Relaxed structures: SnGeS2

In SnGeS2, every Ge atom was replaced by Cd, Hg or Pb. Each began in the structure of SnGeS2, and the atoms and the lattice relaxed within its symmetry.

SnCdS2 (R-3m), held on the lattice of SnGeS2, relaxed in PBEsol (VASP):
{"group": "R-3m", "cell": {"a": 3.908, "c": 19.292}, "sites": [["Cd", "3a", 0, 0, 0], ["S", "6c", 0, 0, 0.2559], ["Sn", "3b", 0, 0, 0.5]]}
